Computed properties of Ni4MgGe (P-6m2)

This crystal was modelled from Ni4CdGe (P-6m2; itself made from Ni2In by substitution) by replacing Cd by Mg.

PBEsol: plane-wave DFT (GPAW), gave the structure
PET-OMat-S: machine-learned potential, relaxed for itself

Computing times, on virtual CPUs of a shared server
Method | k-points | One run
PBEsol (GPAW) | 11×11×8 | 94 s on 4 CPUs
LAK (VASP) | 11×11×8 | not given
PET-OMat-S | n/a | under 1 s on 1 CPU
One run is the wall time to compute the 6-atom cell from scratch, at fixed geometry with those k-points, plus any analysis of its bands, orbitals and charges, which differs between methods.

A machine-learned potential finds that this structure, once disturbed, distorts and gains at least 38 meV per atom. The density of states is a broadened average over interpolated bands, and can be 20% or more from the value at the Fermi level itself. The properties listed below are for a state with no moment on Ni.

The crystal is hexagonal (P-6m2). Its primitive cell in POSCAR format:
Ni4MgGe
1.0
4.0455 0 0
-2.0228 3.5035 0
0 0 4.9676
Ni Ge Mg
4 1 1
Direct
0 0 0.253
0 0 0.747
0.6667 0.3333 0.5
0.3333 0.6667 0
0.3333 0.6667 0.5
0.6667 0.3333 0

Formation energy (eV/atom): PBEsol gives −0.175, PET-OMat-S gives −0.169
Volume per atom (Å³): PBEsol gives 11.73, PET-OMat-S gives 12.12
Bulk modulus (GPa): PET-OMat-S gives 150
Density of states at E_F (states/eV per atom): PBEsol gives 0.63

It has no band gap in PBEsol, and the states at the Fermi level are mainly Ni d.

At 0 K, PET-OMat-S finds it unstable, with imaginary vibration at the zone centre (down to 84i cm⁻¹).